Relaxed structures from a DFT study of interstitial Ag in TiO2 (I41/amd)

They can include metastable forms and reference structures, such as a clean host or a free molecule. Learned potentials proposed many of the starting structures, and made any amorphous part.

A periodic cell (48 O and 24 Ti atoms), relaxed in r2SCAN:
72
Lattice="0 0 9.58 -7.5551 7.5551 0 -9.4438 -1.8888 4.79" pbc="T T T"
Ti -3.779 2.835 1.198
Ti -7.556 6.613 1.198
O -5.668 2.837 1.605
O -9.446 6.614 1.605
O -7.553 2.829 3.185
O -3.776 2.83 3.185
O -11.331 6.607 3.185
O -7.554 6.607 3.186
Ti -5.664 -0.945 3.593
Ti -9.442 2.832 3.593
Ti -5.665 2.832 3.593
Ti -9.443 6.61 3.593
O -9.44 0.943 3.999
O -5.662 0.943 3.999
O -1.886 0.943 3.999
O -13.218 4.72 3.999
O -9.439 4.721 3.999
O -5.663 4.72 3.999
O -9.448 -0.943 5.58
O -5.67 -0.943 5.581
O -13.225 2.835 5.58
O -9.447 2.834 5.581
O -5.671 2.834 5.581
O -9.448 6.612 5.581
Ti -9.445 0.946 5.987
Ti -5.669 0.945 5.987
Ti -1.89 0.946 5.987
Ti -13.223 4.723 5.987
Ti -9.446 4.723 5.987
Ti -5.667 4.724 5.987
O -11.334 0.949 6.395
O -7.557 0.948 6.395
O -3.779 0.949 6.395
O -15.111 4.726 6.395
O -11.334 4.725 6.395
O -7.557 4.726 6.395
O -9.442 0.94 7.975
O -5.665 0.941 7.975
O -1.887 0.94 7.975
O -13.22 4.717 7.975
O -9.442 4.719 7.975
O -5.665 4.718 7.975
Ti -11.332 0.942 8.383
Ti -7.553 0.944 8.383
Ti -3.776 0.943 8.383
Ti -15.109 4.72 8.383
Ti -11.33 4.721 8.383
Ti -7.554 4.721 8.383
O -7.551 -0.946 8.789
O -11.328 2.832 8.789
O -7.551 2.832 8.789
O -3.773 2.832 8.79
O -11.329 6.609 8.789
O -7.551 6.609 8.79
O -11.336 0.946 10.371
O -7.559 0.945 10.371
O -3.781 0.946 10.371
O -15.113 4.723 10.371
O -11.337 4.723 10.371
O -7.559 4.723 10.371
Ti -7.556 -0.943 10.777
Ti -11.334 2.834 10.777
Ti -7.557 2.834 10.777
Ti -11.335 6.612 10.777
O -9.445 -0.941 11.185
O -5.668 -0.94 11.185
O -13.223 2.837 11.184
O -9.445 2.837 11.185
O -7.553 -0.948 12.765
O -11.331 2.83 12.766
Ti -9.443 -0.946 13.172
Ti -13.22 2.831 13.172

A periodic cell (1 Ag, 48 O and 24 Ti atoms, charge +1), relaxed in r2SCAN:
73
Lattice="0 0 9.58 -7.5551 7.5551 0 -9.4438 -1.8888 4.79" pbc="T T T"
Ti -3.796 2.835 1.225
Ti -7.545 6.604 1.215
O -5.682 2.826 1.617
O -9.457 6.61 1.633
O -7.559 2.833 3.198
O -3.798 2.803 3.199
O -11.345 6.596 3.204
O -7.568 6.588 3.21
Ti -5.649 -0.934 3.623
Ti -9.448 2.848 3.601
Ti -5.682 2.825 3.614
Ti -9.452 6.599 3.611
O -5.655 0.942 4.021
O -1.899 0.933 4.019
O -9.362 0.965 4.029
O -13.261 4.718 4.006
O -9.454 4.71 4.014
O -5.686 4.703 4.019
O -5.696 -0.951 5.596
O -9.513 -0.945 5.581
O -13.212 2.838 5.597
O -9.481 2.827 5.593
O -5.689 2.827 5.599
O -9.463 6.601 5.596
Ti -9.464 0.941 6.019
Ti -5.693 0.939 5.998
Ti -1.904 0.959 6.002
Ti -13.239 4.72 5.996
Ti -9.457 4.69 6.005
Ti -5.67 4.716 5.996
O -7.581 0.911 6.409
O -3.797 0.899 6.425
O -11.353 0.95 6.413
O -15.127 4.736 6.424
O -11.356 4.773 6.431
O -7.568 4.756 6.428
O -9.462 0.957 7.999
O -5.707 1 7.978
O -1.899 1.193 7.987
O -9.457 4.458 7.981
O -13.264 4.615 7.981
O -5.651 4.636 7.975
Ti -11.364 0.909 8.39
Ti -7.59 0.902 8.401
Ti -3.874 1.031 8.399
Ti -11.435 4.622 8.398
Ti -7.481 4.611 8.399
Ti -15.147 4.695 8.408
Ag -9.445 6.598 8.459
O -7.535 -0.964 8.799
O -11.432 2.789 8.816
O -7.498 2.792 8.821
O -3.865 2.85 8.82
O -11.6 6.596 8.808
O -7.308 6.603 8.818
O -11.33 0.935 10.386
O -7.602 0.923 10.388
O -3.751 0.938 10.372
O -15.12 4.713 10.39
O -11.292 4.707 10.369
O -7.609 4.71 10.371
Ti -7.566 -0.958 10.79
Ti -11.343 2.817 10.803
Ti -7.569 2.814 10.81
Ti -11.376 6.6 10.796
O -9.453 -1.012 11.221
O -5.677 -0.969 11.206
O -9.459 2.823 11.205
O -13.226 2.862 11.2
O -7.534 -0.864 12.771
O -11.341 2.783 12.791
Ti -9.364 -0.862 13.189
Ti -13.213 2.854 13.189

A periodic cell (1 Ag, 48 O and 24 Ti atoms, charge +3), relaxed in r2SCAN:
73
Lattice="0 0 9.58 -7.5551 7.5551 0 -9.4438 -1.8888 4.79" pbc="T T T"
Ti -3.724 2.895 1.195
Ti -7.416 6.756 1.197
O -9.45 6.676 1.452
O -5.618 2.814 1.599
O -7.57 2.797 3.143
O -11.317 6.648 3.143
O -7.578 6.634 3.14
O -3.769 2.859 3.187
Ti -5.678 -0.937 3.605
Ti -9.438 2.789 3.631
Ti -5.653 2.823 3.603
Ti -9.455 6.636 3.637
O -9.465 0.937 3.986
O -5.663 0.943 3.993
O -1.871 0.947 3.991
O -13.171 4.729 3.995
O -9.439 4.722 3.974
O -5.706 4.713 3.992
O -9.401 -0.894 5.583
O -5.667 -0.936 5.576
O -9.447 2.845 5.56
O -5.683 2.83 5.573
O -13.219 2.854 5.57
O -9.461 6.601 5.564
Ti -5.668 0.945 5.985
Ti -1.909 0.917 6.002
Ti -9.422 0.976 6.009
Ti -13.193 4.748 5.961
Ti -9.447 4.72 5.994
Ti -5.699 4.699 5.957
O -3.785 0.943 6.394
O -11.316 0.954 6.396
O -7.553 0.969 6.395
O -11.329 4.735 6.407
O -7.565 4.724 6.408
O -15.066 4.751 6.387
O -5.665 0.941 7.974
O -1.894 0.891 7.976
O -9.437 0.982 7.976
O -13.23 4.712 7.987
O -9.443 4.717 7.987
O -5.658 4.734 7.984
Ti -11.377 4.732 8.34
Ti -7.511 4.713 8.34
Ti -11.328 0.945 8.364
Ti -7.544 0.932 8.363
Ti -3.78 0.965 8.358
Ti -15.121 4.716 8.395
O -7.578 -0.954 8.779
O -11.352 2.849 8.824
O -7.518 2.847 8.821
O -3.744 2.844 8.777
O -11.371 6.598 8.823
O -7.545 6.592 8.829
O -11.38 0.901 10.374
O -7.538 0.896 10.368
O -3.8 1.002 10.369
O -15.132 4.707 10.362
O -11.401 4.726 10.502
O -7.485 4.723 10.509
Ti -7.61 -0.999 10.773
Ti -3.935 -0.779 10.77
Ti -11.48 2.694 10.769
Ti -7.405 2.678 10.774
Ag -9.449 4.725 10.772
O -9.445 2.763 11.03
O -9.465 -0.937 11.185
O -5.719 -0.919 11.18
O -13.272 2.812 11.174
O -11.311 2.82 12.716
O -7.563 -0.981 12.767
Ti -9.449 -0.955 13.149
Ti -13.215 2.84 13.182

A periodic cell (1 Ag, 48 O and 24 Ti atoms, charge +2, atomic moments summing to 0.9 μB), relaxed in r2SCAN:
73
Lattice="0 0 9.58 -7.5551 7.5551 0 -9.4438 -1.8888 4.79" pbc="T T T"
Ti -3.799 2.836 1.229
Ti -7.533 6.599 1.238
O -5.683 2.829 1.619
O -9.46 6.607 1.617
O -7.56 2.83 3.199
O -3.797 2.801 3.199
O -11.342 6.595 3.197
O -7.571 6.59 3.198
Ti -5.648 -0.931 3.631
Ti -5.682 2.825 3.611
Ti -9.441 2.853 3.596
Ti -9.457 6.601 3.608
O -5.659 0.94 4.02
O -1.901 0.928 4.025
O -9.382 0.974 4.023
O -13.24 4.722 4.014
O -9.444 4.716 4.024
O -5.685 4.704 4.019
O -9.483 -0.956 5.571
O -5.671 -0.947 5.599
O -13.211 2.836 5.602
O -9.481 2.826 5.604
O -5.686 2.826 5.599
O -9.464 6.604 5.606
Ti -9.465 0.936 6.019
Ti -5.696 0.943 5.994
Ti -1.91 0.968 5.987
Ti -13.231 4.718 5.993
Ti -9.451 4.682 5.985
Ti -5.665 4.712 5.991
O -11.353 0.925 6.412
O -7.582 0.909 6.408
O -3.791 0.934 6.436
O -15.124 4.733 6.409
O -11.343 4.735 6.44
O -7.572 4.719 6.438
O -9.469 0.944 7.995
O -5.719 0.982 7.986
O -13.273 4.644 7.988
O -9.454 4.55 8.047
O -5.637 4.659 7.984
O -1.902 1.097 8.053
Ti -11.367 0.903 8.384
Ti -7.607 0.891 8.401
Ti -3.912 1.06 8.401
Ti -11.46 4.594 8.398
Ti -7.442 4.583 8.4
Ti -15.152 4.693 8.416
Ag -9.452 6.596 8.434
O -11.512 6.598 8.748
O -7.551 -0.968 8.805
O -11.414 2.781 8.81
O -7.517 2.781 8.813
O -3.839 2.862 8.813
O -7.402 6.601 8.754
O -11.33 0.935 10.393
O -7.605 0.925 10.392
O -3.791 0.932 10.365
O -15.146 4.711 10.388
O -11.322 4.718 10.359
O -7.572 4.718 10.362
Ti -7.573 -0.957 10.786
Ti -11.343 2.823 10.806
Ti -7.567 2.812 10.811
Ti -11.387 6.603 10.817
O -9.465 -0.976 11.232
O -5.683 -0.967 11.199
O -9.456 2.85 11.203
O -13.225 2.864 11.198
O -7.527 -0.893 12.78
O -11.333 2.798 12.786
Ti -9.339 -0.838 13.191
Ti -13.194 2.865 13.192

A periodic cell (1 Ag, 48 O and 24 Ti atoms, charge +2, atomic moments summing to 0.9 μB), relaxed in r2SCAN:
73
Lattice="0 0 9.58 -7.5551 7.5551 0 -9.4438 -1.8888 4.79" pbc="T T T"
Ti -3.732 2.839 1.202
Ti -7.525 6.614 1.247
O -5.611 2.889 1.63
O -9.422 6.592 1.624
O -7.55 2.799 3.178
O -3.764 2.799 3.209
O -11.314 6.63 3.208
O -7.538 6.602 3.204
Ti -5.654 -0.965 3.621
Ti -5.653 2.808 3.624
Ti -9.436 6.599 3.599
Ti -9.43 2.861 3.652
O -9.428 0.935 4.009
O -5.665 0.928 4.018
O -1.85 0.934 4.045
O -13.205 4.71 4.016
O -9.414 4.716 4.018
O -5.671 4.696 4.015
O -9.434 -0.958 5.595
O -5.678 -0.965 5.595
O -13.198 2.827 5.596
O -9.432 2.816 5.6
O -5.653 2.806 5.603
O -9.507 6.562 5.598
Ti -1.995 0.819 6.001
Ti -9.43 0.931 6.014
Ti -5.684 0.909 5.992
Ti -13.205 4.709 6.005
Ti -9.446 4.692 6.022
Ti -5.688 4.664 6.007
O -11.312 0.941 6.42
O -7.549 0.93 6.421
O -3.806 0.875 6.418
O -15.09 4.722 6.415
O -11.324 4.703 6.415
O -7.552 4.736 6.411
O -9.431 0.928 8.006
O -5.654 0.943 7.998
O -1.867 0.954 7.965
O -13.208 4.705 7.996
O -9.434 4.686 7.991
O -5.662 4.669 7.997
Ti -11.352 0.939 8.385
Ti -7.516 0.924 8.387
Ti -3.765 0.937 8.411
Ti -15.09 4.685 8.385
Ti -11.322 4.726 8.383
Ti -7.542 4.707 8.385
O -7.539 -0.958 8.826
O -11.32 2.821 8.828
O -7.556 2.819 8.835
O -3.738 2.826 8.809
O -11.286 6.612 8.805
O -7.553 6.591 8.805
O -11.48 0.934 10.436
O -7.384 0.93 10.438
O -3.787 0.944 10.391
O -15.058 4.664 10.38
O -7.484 4.746 10.388
O -11.357 4.751 10.38
Ti -7.419 -1.084 10.78
Ti -11.44 2.948 10.789
Ti -7.421 2.933 10.79
Ti -11.284 6.64 10.799
Ag -9.43 0.928 10.947
O -9.431 -1.129 11.14
O -9.427 2.987 11.145
O -5.616 -1.017 11.209
O -13.245 2.877 11.211
O -7.552 -0.95 12.756
O -11.312 2.815 12.754
Ti -9.43 -1.013 13.228
Ti -13.214 2.824 13.203

A periodic cell (1 Ag, 48 O and 24 Ti atoms, charge +1), relaxed in r2SCAN:
73
Lattice="0 0 9.58 -7.5551 7.5551 0 -9.4438 -1.8888 4.79" pbc="T T T"
Ti -3.753 2.804 1.201
Ti -7.553 6.606 1.187
O -5.645 2.81 1.591
O -9.421 6.586 1.604
O -7.535 2.779 3.179
O -3.751 2.829 3.17
O -7.532 6.598 3.178
O -11.283 6.671 3.166
Ti -5.557 -0.873 3.587
Ti -5.638 2.833 3.561
Ti -9.409 2.851 3.582
Ti -9.396 6.62 3.589
O -1.847 0.941 3.989
O -9.499 0.966 4.005
O -5.542 0.962 4.003
O -12.964 4.716 4.012
O -9.435 4.719 3.983
O -5.642 4.704 3.975
O -9.389 -0.946 5.56
O -5.705 -0.949 5.559
O -13.241 2.809 5.555
O -9.403 2.837 5.573
O -5.68 2.814 5.556
O -9.439 6.604 5.57
Ti -5.644 0.93 5.986
Ti -1.868 0.939 5.966
Ti -9.428 0.953 5.989
Ti -13.179 4.706 5.972
Ti -9.425 4.724 5.965
Ti -5.645 4.66 5.954
O -11.312 0.939 6.382
O -3.764 0.915 6.379
O -7.537 0.955 6.383
O -15.089 4.716 6.373
O -11.314 4.736 6.391
O -7.537 4.775 6.404
O -1.892 0.994 7.947
O -9.433 0.915 7.962
O -5.648 0.958 7.971
O -5.648 4.435 7.958
O -9.455 4.617 7.953
O -13.204 4.697 7.967
Ti -7.551 0.918 8.346
Ti -11.314 0.937 8.375
Ti -3.78 0.904 8.366
Ti -7.633 4.628 8.379
Ti -15.087 4.708 8.368
Ti -11.34 4.7 8.375
O -7.525 -0.947 8.768
O -11.322 2.816 8.782
O -7.621 2.794 8.79
O -3.677 2.789 8.793
O -11.279 6.593 8.769
O -7.781 6.6 8.8
O -15.091 4.708 10.337
O -7.481 4.705 10.347
O -11.31 0.933 10.361
O -7.53 0.938 10.35
O -3.787 0.917 10.358
O -11.319 4.708 10.357
Ti -7.534 -0.907 10.745
Ti -11.308 2.826 10.755
Ti -7.534 2.822 10.777
Ti -11.307 6.594 10.762
O -9.42 -0.991 11.188
O -5.643 -1.001 11.191
O -13.202 2.849 11.186
O -9.416 2.864 11.174
O -11.291 2.764 12.742
O -7.533 -0.689 12.756
Ag -15.1 4.708 12.926
Ti -9.513 -0.861 13.173
Ti -13.12 2.723 13.169

A periodic cell (1 Ag, 96 O and 48 Ti atoms, charge +1), relaxed in r2SCAN:
145
Lattice="0 -7.5551 9.58 0 7.5551 9.58 -11.3326 -7.5551 0" pbc="T T T"
O -3.739 -2.838 0.773
Ti -7.553 -4.724 1.198
O -5.666 -4.708 1.608
O -1.887 -0.946 1.601
O -11.322 -8.499 3.18
O -7.553 -4.721 3.189
O -3.777 -4.719 3.187
O -3.785 -0.944 3.178
Ti -9.431 -8.494 3.601
Ti -9.437 -4.721 3.594
Ti -5.67 -4.715 3.592
Ti -1.887 -0.945 3.574
O -9.44 -6.607 3.998
O -5.667 -6.606 3.995
O -5.666 -2.831 3.999
O -1.888 -2.829 3.995
O -1.886 0.94 3.994
O -9.452 -8.495 5.578
O -9.456 -4.721 5.579
O -5.655 -4.717 5.578
O -1.888 -4.709 5.57
O -5.659 -0.943 5.579
O -1.889 -0.945 5.576
O -1.889 2.819 5.57
Ti -9.449 -10.38 5.98
Ti -9.449 -6.61 5.98
Ti -5.684 -6.607 5.968
Ti -9.427 -2.829 5.97
Ti -5.661 -2.829 5.982
Ti -1.888 -2.823 5.985
Ti -5.662 0.943 5.981
Ti -1.888 0.932 5.984
O -7.565 -6.612 6.385
O -3.785 -6.648 6.408
O -11.325 -2.794 6.409
O -7.545 -2.829 6.386
O -3.772 -2.823 6.402
O -0.005 -2.821 6.402
O -3.772 0.935 6.401
O -0.004 0.936 6.401
O -9.448 -10.359 7.972
O -9.448 -6.64 7.972
O -5.703 -6.528 7.959
O -1.889 -6.348 7.97
O -9.406 -2.918 7.96
O -1.888 -2.86 7.985
O -5.661 -2.804 7.973
O -5.661 0.916 7.972
O -1.887 0.97 7.983
O -1.889 4.458 7.968
Ti -11.237 -14.073 8.38
Ti -7.586 -10.393 8.384
Ti -7.585 -6.611 8.384
Ti -3.872 -6.519 8.379
Ti -11.236 -2.928 8.38
Ti -7.524 -2.836 8.385
Ti -3.773 -2.809 8.388
Ti -0.004 -2.809 8.387
Ti -7.524 0.946 8.385
Ti -3.773 0.923 8.385
Ti -0.002 0.919 8.386
O -11.238 -12.241 8.804
O -7.519 -8.502 8.786
O -4.044 -8.501 8.788
O -11.238 -4.758 8.803
O -7.553 -4.724 8.797
O -3.871 -4.688 8.802
O -11.064 -0.944 8.791
O -7.59 -0.945 8.786
O -3.767 -0.944 8.799
O -0.007 -0.945 8.8
O -3.87 2.798 8.802
O -7.575 -10.389 10.37
O -7.573 -6.614 10.369
O -3.739 -6.608 10.353
O -0.038 -6.606 10.355
O -7.535 -2.834 10.37
O -3.758 -2.829 10.383
O -0.016 -2.828 10.383
O -7.535 0.941 10.37
O -3.758 0.939 10.382
O -0.016 0.939 10.383
O -0.037 4.717 10.353
Ti -11.328 -12.266 10.798
Ti -7.57 -8.503 10.774
Ti -3.819 -8.502 10.787
Ti -11.328 -4.734 10.798
Ti -7.553 -4.725 10.777
Ti -3.778 -4.712 10.795
Ti -11.289 -0.945 10.788
Ti -7.537 -0.947 10.774
Ti -3.766 -0.945 10.802
Ti -0.006 -0.945 10.804
Ti -3.778 2.822 10.795
O -9.441 -12.29 11.189
O -9.449 -8.499 11.189
O -5.681 -8.502 11.192
O -9.44 -4.708 11.188
O -5.666 -4.737 11.187
O -1.887 -4.716 11.183
O -9.427 -0.943 11.192
O -5.658 -0.945 11.187
O -1.887 -0.945 11.208
O -1.887 2.824 11.183
O -11.329 -12.278 12.769
O -11.331 -8.498 12.782
O -7.557 -8.498 12.766
O -11.329 -4.718 12.768
O -7.553 -4.721 12.768
O -3.777 -4.724 12.767
O -7.55 -0.943 12.765
O -3.775 -0.943 12.781
Ti -9.44 -8.494 13.177
Ti -5.677 -8.498 13.181
Ti -9.436 -4.713 13.173
Ti -5.67 -4.725 13.172
Ti -1.887 -4.731 13.165
Ti -5.667 -0.942 13.174
Ti -1.887 -0.946 13.197
Ti -1.887 2.841 13.165
O -9.439 -10.386 13.577
O -9.439 -6.605 13.576
O -5.666 -6.61 13.578
O -9.439 -2.829 13.578
O -5.667 -2.834 13.575
O -1.886 -2.841 13.587
O -1.887 0.95 13.588
O -9.423 -8.495 15.163
O -9.457 -4.715 15.158
O -5.655 -4.723 15.158
O -5.688 -0.943 15.16
O -1.889 -0.945 15.177
Ti -9.427 -6.603 15.549
Ti -5.685 -2.832 15.547
Ti -1.888 -2.869 15.561
Ti -1.889 0.979 15.561
O -11.325 -6.647 15.99
O -7.545 -6.612 15.966
O -7.566 -2.829 15.965
O -3.785 -2.794 15.988
O -9.407 -6.524 17.54
O -5.704 -2.919 17.538
Ti -3.874 -2.924 17.956
Ag -1.887 -0.946 18.015
O -7.553 -4.723 18.378

A periodic cell (96 O and 48 Ti atoms), relaxed in r2SCAN:
144
Lattice="0 -7.5551 9.58 0 7.5551 9.58 -11.3326 -7.5551 0" pbc="T T T"
O -3.779 -2.832 0.791
Ti -7.554 -4.726 1.197
Ti 0.001 -0.945 1.198
O -5.665 -4.721 1.604
O -1.888 -0.943 1.605
O -7.556 -4.723 3.185
O -3.778 -4.724 3.185
O -3.778 -0.946 3.185
O -0.001 -0.946 3.186
Ti -9.445 -8.496 3.593
Ti -9.445 -4.718 3.593
Ti -5.667 -4.721 3.592
Ti -5.667 -0.944 3.592
Ti -1.889 -0.946 3.593
O -9.442 -6.607 3.999
O -5.664 -6.61 3.999
O -5.664 -2.832 3.999
O -1.887 -2.835 3.999
O -1.887 0.943 3.999
O -9.446 -8.498 5.581
O -9.446 -4.72 5.581
O -5.668 -4.723 5.58
O -1.891 -4.726 5.581
O -5.668 -0.945 5.58
O -1.891 -0.948 5.581
O -1.891 2.83 5.581
Ti -9.444 -10.386 5.987
Ti -9.444 -6.609 5.987
Ti -5.666 -6.611 5.988
Ti -9.444 -2.831 5.987
Ti -5.666 -2.834 5.988
Ti -1.888 -2.837 5.987
Ti -5.666 0.944 5.988
Ti -1.888 0.941 5.987
O -7.554 -6.609 6.395
O -3.777 -6.609 6.395
O -7.555 -2.832 6.395
O -3.777 -2.832 6.395
O 0.001 -2.832 6.394
O -3.777 0.946 6.395
O 0.001 0.946 6.394
O 0.001 4.723 6.394
O -9.444 -10.39 7.975
O -9.444 -6.612 7.975
O -5.667 -6.612 7.976
O -1.89 -6.612 7.975
O -9.444 -2.835 7.975
O -5.667 -2.834 7.976
O -1.89 -2.835 7.975
O -5.667 0.943 7.976
O -1.89 0.943 7.975
O -1.89 4.721 7.975
Ti -7.555 -10.39 8.383
Ti -7.555 -6.613 8.383
Ti -3.779 -6.607 8.383
Ti -0.001 -6.61 8.382
Ti -7.555 -2.835 8.383
Ti -3.779 -2.829 8.383
Ti -0.001 -2.833 8.382
Ti -7.555 0.942 8.383
Ti -3.779 0.948 8.383
Ti -0.001 0.945 8.382
Ti -0.001 4.722 8.382
O -11.331 -12.276 8.789
O -11.331 -8.499 8.789
O -7.553 -8.501 8.789
O -3.776 -8.496 8.789
O -11.331 -4.721 8.79
O -7.553 -4.724 8.789
O -3.776 -4.718 8.789
O -11.331 -0.944 8.79
O -7.553 -0.946 8.789
O -3.776 -0.941 8.789
O -3.776 2.837 8.789
O -7.557 -10.392 10.371
O -7.557 -6.614 10.371
O -3.779 -6.609 10.371
O -0.002 -6.611 10.37
O -7.557 -2.837 10.371
O -3.779 -2.831 10.371
O -0.002 -2.834 10.371
O -7.557 0.941 10.371
O -3.779 0.946 10.371
O -0.002 0.944 10.37
O -0.002 4.721 10.371
Ti -7.554 -8.503 10.777
Ti -3.777 -8.497 10.777
Ti -7.554 -4.726 10.777
Ti -3.777 -4.72 10.777
Ti 0.001 -4.722 10.778
Ti -7.554 -0.948 10.777
Ti -3.777 -0.942 10.777
Ti 0.001 -0.945 10.778
Ti -3.777 2.835 10.777
Ti 0.001 2.833 10.778
O -9.443 -12.276 11.185
O -9.443 -8.498 11.185
O -5.666 -8.498 11.184
O -9.443 -4.72 11.185
O -5.665 -4.721 11.184
O -1.888 -4.72 11.185
O -9.443 -0.943 11.185
O -5.665 -0.943 11.184
O -1.888 -0.943 11.185
O -1.888 2.835 11.185
O -7.556 -8.501 12.765
O -7.556 -4.723 12.765
O -3.778 -4.724 12.765
O -0.001 -4.723 12.766
O -7.556 -0.946 12.765
O -3.778 -0.946 12.765
O -0.001 -0.946 12.766
O -0.001 2.832 12.766
Ti -9.445 -8.496 13.173
Ti -9.445 -4.718 13.173
Ti -5.667 -4.721 13.172
Ti -1.889 -4.724 13.173
Ti -5.667 -0.944 13.172
Ti -1.889 -0.947 13.173
Ti -1.889 2.831 13.173
O -9.442 -10.385 13.579
O -9.442 -6.607 13.579
O -5.664 -6.61 13.58
O -9.442 -2.83 13.579
O -5.665 -2.833 13.579
O -1.887 -2.835 13.579
O -1.887 0.943 13.579
O -9.446 -8.498 15.161
O -9.446 -4.72 15.161
O -5.668 -4.723 15.161
O -5.668 -0.945 15.161
O -1.891 -0.948 15.161
Ti -9.444 -6.609 15.567
Ti -5.666 -2.834 15.568
Ti -1.888 -2.837 15.567
Ti -1.888 0.941 15.567
O -7.554 -6.609 15.975
O -7.555 -2.832 15.975
O -3.777 -2.832 15.975
O 0.001 0.946 15.974
O -9.444 -6.612 17.556
O -5.667 -2.834 17.556
Ti -3.779 -2.83 17.963
O -7.553 -4.724 18.369

A periodic cell (1 Ag, 96 O and 48 Ti atoms, charge +3), relaxed in r2SCAN:
145
Lattice="0 -7.5551 9.58 0 7.5551 9.58 -11.3326 -7.5551 0" pbc="T T T"
O -3.848 -2.835 0.945
Ti -11.181 -8.35 1.197
Ti -7.619 -4.72 1.187
O -1.892 -0.878 1.448
O -5.72 -4.754 1.603
O -3.763 -4.762 3.148
O -3.763 -0.901 3.149
O -0.022 -0.9 3.148
O -7.565 -4.711 3.194
Ti -9.426 -8.489 3.616
Ti -9.453 -4.715 3.607
Ti -5.694 -4.72 3.617
Ti -1.894 -0.896 3.659
O -9.452 -6.602 3.999
O -5.662 -6.61 3.998
O -5.635 -2.829 3.985
O -1.891 -2.833 3.954
O -1.89 0.969 4.002
O -9.442 -8.494 5.573
O -9.45 -4.716 5.588
O -5.674 -4.719 5.574
O -1.89 -4.733 5.561
O -5.673 -0.94 5.575
O -1.891 -0.935 5.565
O -1.892 2.844 5.597
Ti -9.453 -10.382 5.971
Ti -9.433 -6.598 5.985
Ti -5.681 -6.613 5.985
Ti -9.4 -2.827 5.976
Ti -5.66 -2.829 5.975
Ti -1.889 -2.836 5.962
Ti -1.891 0.984 6.005
O -7.556 -6.609 6.39
O -3.779 -6.601 6.392
O -11.324 -2.832 6.411
O -7.544 -2.83 6.387
O -3.772 -2.834 6.364
O -0.007 -2.833 6.363
O -3.778 0.937 6.393
O -0.002 0.938 6.392
O -1.889 -2.836 7.934
O -9.459 -10.386 7.956
O -1.89 -6.661 7.975
O -9.444 -6.598 7.971
O -5.668 -6.62 7.971
O -9.419 -2.83 7.982
O -5.653 -2.833 7.959
O -5.668 0.954 7.971
O -1.89 0.993 7.978
O -1.891 4.721 8.011
Ti -11.326 -6.626 8.349
Ti -3.786 -6.596 8.35
Ti -11.279 -2.833 8.313
Ti -3.77 -2.835 8.343
Ti -0.007 -2.834 8.341
Ti -7.586 -10.388 8.386
Ti -7.556 -6.611 8.386
Ti -7.526 -2.832 8.389
Ti -7.556 0.945 8.385
Ti -3.785 0.927 8.351
O -7.583 -8.499 8.788
O -3.821 -8.52 8.824
O -11.294 -4.702 8.824
O -7.529 -4.72 8.788
O -3.757 -4.723 8.769
O -0.02 -4.722 8.768
O -11.295 -0.963 8.823
O -7.529 -0.944 8.788
O -3.756 -0.947 8.77
O -0.021 -0.945 8.768
O -3.82 2.851 8.824
O -3.777 -2.836 10.345
O -0.004 -2.834 10.343
O -11.301 -14.117 10.364
O -7.561 -10.387 10.368
O -11.299 -6.661 10.366
O -7.557 -6.61 10.367
O -3.814 -6.564 10.367
O -7.554 -2.831 10.369
O -7.558 0.946 10.367
O -3.815 0.893 10.367
O -11.266 -2.833 10.526
Ti -7.618 -8.497 10.767
Ti -3.937 -8.352 10.778
Ti -11.177 -4.873 10.778
Ti -7.497 -4.72 10.766
Ti -3.767 -4.681 10.778
Ti -0.013 -4.68 10.776
Ti -3.768 -0.99 10.78
Ti -0.013 -0.989 10.777
Ti -7.498 -0.94 10.767
Ti -3.937 2.683 10.778
Ag -1.891 4.72 10.773
O -1.891 2.762 11.028
O -9.461 -12.262 11.189
O -9.461 -8.514 11.19
O -5.72 -8.467 11.184
O -9.395 -4.754 11.182
O -5.653 -4.708 11.189
O -1.89 -4.717 11.182
O -5.655 -0.958 11.189
O -1.89 -0.955 11.183
O -9.398 -0.91 11.181
O -0.02 2.793 12.727
O -7.565 -8.503 12.774
O -7.55 -4.711 12.773
O -3.773 -4.7 12.76
O -0.007 -4.699 12.76
O -3.774 -0.966 12.761
O -0.008 -0.964 12.761
O -7.552 -0.947 12.773
Ti -9.454 -8.495 13.187
Ti -5.695 -8.492 13.198
Ti -9.422 -4.718 13.196
Ti -5.662 -4.718 13.185
Ti -1.889 -4.703 13.174
Ti -1.891 -0.968 13.174
Ti -5.664 -0.941 13.185
Ti -1.891 2.78 13.234
O -9.445 -10.383 13.591
O -9.452 -6.609 13.577
O -5.662 -6.604 13.579
O -9.48 -2.827 13.562
O -5.67 -2.83 13.589
O -1.889 -2.834 13.607
O -1.891 0.919 13.578
O -9.45 -8.495 15.167
O -9.44 -4.717 15.152
O -5.663 -4.717 15.166
O -1.89 -0.955 15.176
O -5.665 -0.941 15.166
Ti -9.433 -6.611 15.563
Ti -5.681 -6.599 15.566
Ti -5.715 -2.828 15.552
Ti -1.891 -2.834 15.594
Ti -1.891 0.905 15.582
O -7.556 -6.606 15.97
O -7.569 -2.829 15.964
O -3.79 -2.83 15.99
O -0.002 0.955 15.969
O -9.444 -6.621 17.549
O -5.695 -2.834 17.559
Ti -11.326 -6.596 17.927
Ti -3.837 -2.833 17.893
O -7.584 -4.721 18.367
